Relaxed structures: ZrGa2Al

In ZrGa2Al, every Zr atom was replaced by Ti or Ta. Each began in the structure of ZrGa2Al, and the atoms and the lattice relaxed within its symmetry.

ZrGa2Al (I-4m2), relaxed in SCAN+rVV10 (VASP):
{"group": "I-4m2", "cell": {"a": 3.867, "c": 9.091}, "sites": [["Al", "2d", 0, 0.5, 0.75], ["Ga", "2b", 0, 0, 0.5], ["Ga", "2c", 0, 0.5, 0.25], ["Zr", "2a", 0, 0, 0]]}

ZrGa2Al (I-4m2), relaxed in SCAN (GPAW):
{"group": "I-4m2", "cell": {"a": 3.879, "c": 9.115}, "sites": [["Al", "2d", 0, 0.5, 0.75], ["Ga", "2b", 0, 0, 0.5], ["Ga", "2c", 0, 0.5, 0.25], ["Zr", "2a", 0, 0, 0]]}

ZrGa2Al (I-4m2), relaxed in HSE06 (our DFT code):
{"group": "I-4m2", "cell": {"a": 3.899, "c": 9.111}, "sites": [["Al", "2d", 0, 0.5, 0.75], ["Ga", "2b", 0, 0, 0.5], ["Ga", "2c", 0, 0.5, 0.25], ["Zr", "2a", 0, 0, 0]]}

ZrGa2Al (I-4m2), relaxed in HSE03+SOC (our DFT code):
{"group": "I-4m2", "cell": {"a": 3.903, "c": 9.117}, "sites": [["Al", "2d", 0, 0.5, 0.75], ["Ga", "2b", 0, 0, 0.5], ["Ga", "2c", 0, 0.5, 0.25], ["Zr", "2a", 0, 0, 0]]}

TiGa2Al (I-4m2), relaxed in PBEsol (our DFT code):
{"group": "I-4m2", "cell": {"a": 3.751, "c": 8.689}, "sites": [["Al", "2d", 0, 0.5, 0.75], ["Ga", "2b", 0, 0, 0.5], ["Ga", "2c", 0, 0.5, 0.25], ["Ti", "2a", 0, 0, 0]]}

TiGa2Al (I-4m2), relaxed in SCAN+rVV10 (VASP):
{"group": "I-4m2", "cell": {"a": 3.749, "c": 8.695}, "sites": [["Al", "2d", 0, 0.5, 0.75], ["Ga", "2b", 0, 0, 0.5], ["Ga", "2c", 0, 0.5, 0.25], ["Ti", "2a", 0, 0, 0]]}

TiGa2Al (I-4m2), relaxed in HSE06 (our DFT code):
{"group": "I-4m2", "cell": {"a": 3.774, "c": 8.721}, "sites": [["Al", "2d", 0, 0.5, 0.75], ["Ga", "2b", 0, 0, 0.5], ["Ga", "2c", 0, 0.5, 0.25], ["Ti", "2a", 0, 0, 0]]}

TiGa2Al (I-4m2), relaxed in HSE03+SOC (our DFT code):
{"group": "I-4m2", "cell": {"a": 3.779, "c": 8.728}, "sites": [["Al", "2d", 0, 0.5, 0.75], ["Ga", "2b", 0, 0, 0.5], ["Ga", "2c", 0, 0.5, 0.25], ["Ti", "2a", 0, 0, 0]]}

TaGa2Al (I-4m2), relaxed in r2SCAN (our DFT code):
{"group": "I-4m2", "cell": {"a": 3.792, "c": 8.641}, "sites": [["Al", "2d", 0, 0.5, 0.75], ["Ga", "2b", 0, 0, 0.5], ["Ga", "2c", 0, 0.5, 0.25], ["Ta", "2a", 0, 0, 0]]}

TaGa2Al (I-4m2), relaxed in PBEsol (our DFT code):
{"group": "I-4m2", "cell": {"a": 3.78, "c": 8.621}, "sites": [["Al", "2d", 0, 0.5, 0.75], ["Ga", "2b", 0, 0, 0.5], ["Ga", "2c", 0, 0.5, 0.25], ["Ta", "2a", 0, 0, 0]]}

TaGa2Al (I-4m2), relaxed in SCAN+rVV10 (VASP):
{"group": "I-4m2", "cell": {"a": 3.771, "c": 8.583}, "sites": [["Al", "2d", 0, 0.5, 0.75], ["Ga", "2b", 0, 0, 0.5], ["Ga", "2c", 0, 0.5, 0.25], ["Ta", "2a", 0, 0, 0]]}

TaGa2Al (I-4m2), relaxed in SCAN (GPAW):
{"group": "I-4m2", "cell": {"a": 3.786, "c": 8.605}, "sites": [["Al", "2d", 0, 0.5, 0.75], ["Ga", "2b", 0, 0, 0.5], ["Ga", "2c", 0, 0.5, 0.25], ["Ta", "2a", 0, 0, 0]]}

TaGa2Al (I-4m2), relaxed in HSE06 (our DFT code):
{"group": "I-4m2", "cell": {"a": 3.801, "c": 8.652}, "sites": [["Al", "2d", 0, 0.5, 0.75], ["Ga", "2b", 0, 0, 0.5], ["Ga", "2c", 0, 0.5, 0.25], ["Ta", "2a", 0, 0, 0]]}

TaGa2Al (I-4m2), relaxed in HSE03+SOC (our DFT code):
{"group": "I-4m2", "cell": {"a": 3.805, "c": 8.657}, "sites": [["Al", "2d", 0, 0.5, 0.75], ["Ga", "2b", 0, 0, 0.5], ["Ga", "2c", 0, 0.5, 0.25], ["Ta", "2a", 0, 0, 0]]}

TiGa2Al (I-4m2), held on the lattice of ZrGa2Al, relaxed in r2SCAN (our DFT code):
{"group": "I-4m2", "cell": {"a": 3.887, "c": 9.14}, "sites": [["Al", "2d", 0, 0.5, 0.75], ["Ga", "2b", 0, 0, 0.5], ["Ga", "2c", 0, 0.5, 0.25], ["Ti", "2a", 0, 0, 0]]}

TiGa2Al (I-4m2), held on the lattice of ZrGa2Al, relaxed in PBEsol (our DFT code):
{"group": "I-4m2", "cell": {"a": 3.868, "c": 9.074}, "sites": [["Al", "2d", 0, 0.5, 0.75], ["Ga", "2b", 0, 0, 0.5], ["Ga", "2c", 0, 0.5, 0.25], ["Ti", "2a", 0, 0, 0]]}

TiGa2Al (I-4m2), held on the lattice of ZrGa2Al, relaxed in SCAN+rVV10 (VASP):
{"group": "I-4m2", "cell": {"a": 3.867, "c": 9.09}, "sites": [["Al", "2d", 0, 0.5, 0.75], ["Ga", "2b", 0, 0, 0.5], ["Ga", "2c", 0, 0.5, 0.25], ["Ti", "2a", 0, 0, 0]]}

TiGa2Al (I-4m2), held on the lattice of ZrGa2Al, relaxed in SCAN (GPAW):
{"group": "I-4m2", "cell": {"a": 3.879, "c": 9.115}, "sites": [["Al", "2d", 0, 0.5, 0.75], ["Ga", "2b", 0, 0, 0.5], ["Ga", "2c", 0, 0.5, 0.25], ["Ti", "2a", 0, 0, 0]]}

TiGa2Al (I-4m2), held on the lattice of ZrGa2Al, relaxed in HSE06 (our DFT code):
{"group": "I-4m2", "cell": {"a": 3.899, "c": 9.111}, "sites": [["Al", "2d", 0, 0.5, 0.75], ["Ga", "2b", 0, 0, 0.5], ["Ga", "2c", 0, 0.5, 0.25], ["Ti", "2a", 0, 0, 0]]}

TiGa2Al (I-4m2), held on the lattice of ZrGa2Al, relaxed in HSE03+SOC (our DFT code):
{"group": "I-4m2", "cell": {"a": 3.903, "c": 9.117}, "sites": [["Al", "2d", 0, 0.5, 0.75], ["Ga", "2b", 0, 0, 0.5], ["Ga", "2c", 0, 0.5, 0.25], ["Ti", "2a", 0, 0, 0]]}
